Relaxed structures: CoAl

Biaxial strain was applied to CoAl in the (001) plane. Positive strain is tensile. The atoms and the rest of the lattice relaxed, so that the only stress is the imposed one.

CoAl (Pm-3m), -2% biaxial strain in the (001) plane, relaxed in PBE (VASP):
{"group": "P4/mmm", "cell": {"a": 2.794, "c": 2.912}, "sites": [["Al", "1a", 0, 0, 0], ["Co", "1d", 0.5, 0.5, 0.5]]}

CoAl (Pm-3m), -2% biaxial strain in the (001) plane, relaxed in PBEsol (CP2K):
{"group": "P4/mmm", "cell": {"a": 2.774, "c": 2.892}, "sites": [["Al", "1a", 0, 0, 0], ["Co", "1d", 0.5, 0.5, 0.5]]}

CoAl (Pm-3m), -1% biaxial strain in the (001) plane, relaxed in PBE (VASP):
{"group": "P4/mmm", "cell": {"a": 2.822, "c": 2.878}, "sites": [["Al", "1a", 0, 0, 0], ["Co", "1d", 0.5, 0.5, 0.5]]}

CoAl (Pm-3m), -1% biaxial strain in the (001) plane, relaxed in PBEsol (CP2K):
{"group": "P4/mmm", "cell": {"a": 2.802, "c": 2.858}, "sites": [["Al", "1a", 0, 0, 0], ["Co", "1d", 0.5, 0.5, 0.5]]}

CoAl (Pm-3m), +1% biaxial strain in the (001) plane, relaxed in PBE (VASP):
{"group": "P4/mmm", "cell": {"a": 2.879, "c": 2.829}, "sites": [["Al", "1a", 0, 0, 0], ["Co", "1d", 0.5, 0.5, 0.5]]}

CoAl (Pm-3m), +1% biaxial strain in the (001) plane, relaxed in PBEsol (CP2K):
{"group": "P4/mmm", "cell": {"a": 2.859, "c": 2.808}, "sites": [["Al", "1a", 0, 0, 0], ["Co", "1d", 0.5, 0.5, 0.5]]}

CoAl (Pm-3m), +2% biaxial strain in the (001) plane, relaxed in PBE (VASP):
{"group": "P4/mmm", "cell": {"a": 2.908, "c": 2.81}, "sites": [["Al", "1a", 0, 0, 0], ["Co", "1d", 0.5, 0.5, 0.5]]}

CoAl (Pm-3m), +2% biaxial strain in the (001) plane, relaxed in PBEsol (GPAW):
{"group": "P4/mmm", "cell": {"a": 2.887, "c": 2.787}, "sites": [["Al", "1a", 0, 0, 0], ["Co", "1d", 0.5, 0.5, 0.5]]}

CoAl (Pm-3m), +2% biaxial strain in the (001) plane, relaxed in r2SCAN (VASP):
{"group": "P4/mmm", "cell": {"a": 2.878, "c": 2.786}, "sites": [["Al", "1a", 0, 0, 0], ["Co", "1d", 0.5, 0.5, 0.5]]}

CoAl (Pm-3m), +2% biaxial strain in the (001) plane, other dimensions held, relaxed in PBE (VASP):
{"group": "P4/mmm", "cell": {"a": 2.908, "c": 2.851}, "sites": [["Al", "1a", 0, 0, 0], ["Co", "1d", 0.5, 0.5, 0.5]]}

CoAl (Pm-3m), +2% biaxial strain in the (001) plane, other dimensions held, relaxed in PBEsol (CP2K):
{"group": "P4/mmm", "cell": {"a": 2.887, "c": 2.831}, "sites": [["Al", "1a", 0, 0, 0], ["Co", "1d", 0.5, 0.5, 0.5]]}
